Relaxed structures: Ta2V3Mn

In Ta2V3Mn, every V atom was replaced by Ti, Cr, Fe or Nb. Each began in the structure of Ta2V3Mn, and the atoms and the lattice relaxed within its symmetry.

Ta2V3Mn (R-3m), relaxed in SOGGA (VASP):
{"group": "R-3m", "cell": {"a": 4.964, "c": 11.885}, "sites": [["Mn", "3a", 0, 0, 0], ["Ta", "6c", 0, 0, 0.3743], ["V", "9d", 0, 0.5, 0.5]]}

Ta2V3Mn (R-3m), relaxed in HSEsol (our DFT code):
{"group": "R-3m", "cell": {"a": 4.998, "c": 11.632}, "sites": [["Mn", "3a", 0, 0, 0], ["Ta", "6c", 0, 0, 0.3748], ["V", "9d", 0, 0.5, 0.5]]}

Ta2Ti3Mn (R-3m), relaxed in PBEsol (our DFT code):
{"group": "R-3m", "cell": {"a": 5.313, "c": 11.447}, "sites": [["Mn", "3a", 0, 0, 0], ["Ta", "6c", 0, 0, 0.3769], ["Ti", "9d", 0, 0.5, 0.5]]}

Ta2Ti3Mn (R-3m), relaxed in SOGGA (VASP):
{"group": "R-3m", "cell": {"a": 5.293, "c": 11.463}, "sites": [["Mn", "3a", 0, 0, 0], ["Ta", "6c", 0, 0, 0.3767], ["Ti", "9d", 0, 0.5, 0.5]]}

Ta2Ti3Mn (R-3m), relaxed in r2SCAN+rVV10 (our DFT code):
{"group": "R-3m", "cell": {"a": 5.366, "c": 11.429}, "sites": [["Mn", "3a", 0, 0, 0], ["Ta", "6c", 0, 0, 0.3779], ["Ti", "9d", 0, 0.5, 0.5]]}

Ta2Ti3Mn (R-3m), relaxed in HSEsol (our DFT code):
{"group": "R-3m", "cell": {"a": 5.379, "c": 11.166}, "sites": [["Mn", "3a", 0, 0, 0], ["Ta", "6c", 0, 0, 0.3791], ["Ti", "9d", 0, 0.5, 0.5]]}

Ta2Ti3Mn (R-3m), relaxed in HSE06 (our DFT code):
{"group": "R-3m", "cell": {"a": 5.424, "c": 11.267}, "sites": [["Mn", "3a", 0, 0, 0], ["Ta", "6c", 0, 0, 0.3793], ["Ti", "9d", 0, 0.5, 0.5]]}

Ta2Cr3Mn (R-3m), relaxed in PBEsol (our DFT code):
{"group": "R-3m", "cell": {"a": 4.802, "c": 11.938}, "sites": [["Cr", "9d", 0, 0.5, 0.5], ["Mn", "3a", 0, 0, 0], ["Ta", "6c", 0, 0, 0.3743]]}

Ta2Cr3Mn (R-3m), relaxed in SOGGA (VASP):
{"group": "R-3m", "cell": {"a": 4.793, "c": 11.913}, "sites": [["Cr", "9d", 0, 0.5, 0.5], ["Mn", "3a", 0, 0, 0], ["Ta", "6c", 0, 0, 0.3744]]}

Ta2Cr3Mn (R-3m), relaxed in r2SCAN+rVV10 (our DFT code):
{"group": "R-3m", "cell": {"a": 4.815, "c": 11.964}, "sites": [["Cr", "9d", 0, 0.5, 0.5], ["Mn", "3a", 0, 0, 0], ["Ta", "6c", 0, 0, 0.3743]]}

Ta2Cr3Mn (R-3m), relaxed in HSEsol (our DFT code):
{"group": "R-3m", "cell": {"a": 4.747, "c": 11.967}, "sites": [["Cr", "9d", 0, 0.5, 0.5], ["Mn", "3a", 0, 0, 0], ["Ta", "6c", 0, 0, 0.374]]}

Ta2Cr3Mn (R-3m), relaxed in HSE06 (our DFT code):
{"group": "R-3m", "cell": {"a": 4.782, "c": 12.049}, "sites": [["Cr", "9d", 0, 0.5, 0.5], ["Mn", "3a", 0, 0, 0], ["Ta", "6c", 0, 0, 0.374]]}

Ta2Fe3Mn (R-3m), spin-polarized, relaxed in PBEsol (our DFT code) (doubtful):
{"group": "R-3m", "cell": {"a": 4.744, "c": 11.474}, "sites": [["Fe", "9d", 0, 0.5, 0.5], ["Mn", "3a", 0, 0, 0], ["Ta", "6c", 0, 0, 0.3746]]}

Ta2Fe3Mn (R-3m), spin-polarized, relaxed in r2SCAN+rVV10 (our DFT code):
{"group": "R-3m", "cell": {"a": 4.808, "c": 11.953}, "sites": [["Fe", "9d", 0, 0.5, 0.5], ["Mn", "3a", 0, 0, 0], ["Ta", "6c", 0, 0, 0.3753]]}

Ta2Fe3Mn (R-3m), spin-polarized, relaxed in HSEsol (our DFT code):
{"group": "R-3m", "cell": {"a": 4.853, "c": 12.216}, "sites": [["Fe", "9d", 0, 0.5, 0.5], ["Mn", "3a", 0, 0, 0], ["Ta", "6c", 0, 0, 0.3756]]}

Ta2Fe3Mn (R-3m), spin-polarized, relaxed in HSE06 (our DFT code):
{"group": "R-3m", "cell": {"a": 4.905, "c": 12.415}, "sites": [["Fe", "9d", 0, 0.5, 0.5], ["Mn", "3a", 0, 0, 0], ["Ta", "6c", 0, 0, 0.3759]]}

Ta2Nb3Mn (R-3m), relaxed in PBEsol (our DFT code):
{"group": "R-3m", "cell": {"a": 5.381, "c": 12.085}, "sites": [["Mn", "3a", 0, 0, 0], ["Nb", "9d", 0, 0.5, 0.5], ["Ta", "6c", 0, 0, 0.3752]]}

Ta2Nb3Mn (R-3m), relaxed in SOGGA (VASP):
{"group": "R-3m", "cell": {"a": 5.359, "c": 12.094}, "sites": [["Mn", "3a", 0, 0, 0], ["Nb", "9d", 0, 0.5, 0.5], ["Ta", "6c", 0, 0, 0.375]]}

Ta2Nb3Mn (R-3m), relaxed in r2SCAN+rVV10 (our DFT code):
{"group": "R-3m", "cell": {"a": 5.426, "c": 12.057}, "sites": [["Mn", "3a", 0, 0, 0], ["Nb", "9d", 0, 0.5, 0.5], ["Ta", "6c", 0, 0, 0.3758]]}

Ta2Nb3Mn (R-3m), relaxed in HSEsol (our DFT code):
{"group": "R-3m", "cell": {"a": 5.438, "c": 11.794}, "sites": [["Mn", "3a", 0, 0, 0], ["Nb", "9d", 0, 0.5, 0.5], ["Ta", "6c", 0, 0, 0.3766]]}

Ta2Nb3Mn (R-3m), relaxed in HSE06 (our DFT code):
{"group": "R-3m", "cell": {"a": 5.478, "c": 11.872}, "sites": [["Mn", "3a", 0, 0, 0], ["Nb", "9d", 0, 0.5, 0.5], ["Ta", "6c", 0, 0, 0.3769]]}

Ta2Cr3Mn (R-3m), held on the lattice of Ta2V3Mn, relaxed in r2SCAN (our DFT code):
{"group": "R-3m", "cell": {"a": 5.017, "c": 11.906}, "sites": [["Cr", "9d", 0, 0.5, 0.5], ["Mn", "3a", 0, 0, 0], ["Ta", "6c", 0, 0, 0.3741]]}

Ta2Cr3Mn (R-3m), held on the lattice of Ta2V3Mn, relaxed in PBEsol (our DFT code):
{"group": "R-3m", "cell": {"a": 4.971, "c": 11.898}, "sites": [["Cr", "9d", 0, 0.5, 0.5], ["Mn", "3a", 0, 0, 0], ["Ta", "6c", 0, 0, 0.3743]]}

Ta2Cr3Mn (R-3m), held on the lattice of Ta2V3Mn, relaxed in SOGGA (VASP):
{"group": "R-3m", "cell": {"a": 4.964, "c": 11.885}, "sites": [["Cr", "9d", 0, 0.5, 0.5], ["Mn", "3a", 0, 0, 0], ["Ta", "6c", 0, 0, 0.3743]]}

Ta2Cr3Mn (R-3m), held on the lattice of Ta2V3Mn, relaxed in r2SCAN+rVV10 (our DFT code):
{"group": "R-3m", "cell": {"a": 5.003, "c": 11.881}, "sites": [["Cr", "9d", 0, 0.5, 0.5], ["Mn", "3a", 0, 0, 0], ["Ta", "6c", 0, 0, 0.3742]]}

Ta2Cr3Mn (R-3m), held on the lattice of Ta2V3Mn, relaxed in HSEsol (our DFT code):
{"group": "R-3m", "cell": {"a": 4.998, "c": 11.633}, "sites": [["Cr", "9d", 0, 0.5, 0.5], ["Mn", "3a", 0, 0, 0], ["Ta", "6c", 0, 0, 0.3734]]}

Ta2Cr3Mn (R-3m), held on the lattice of Ta2V3Mn, relaxed in HSE06 (our DFT code):
{"group": "R-3m", "cell": {"a": 5.039, "c": 11.698}, "sites": [["Cr", "9d", 0, 0.5, 0.5], ["Mn", "3a", 0, 0, 0], ["Ta", "6c", 0, 0, 0.3732]]}
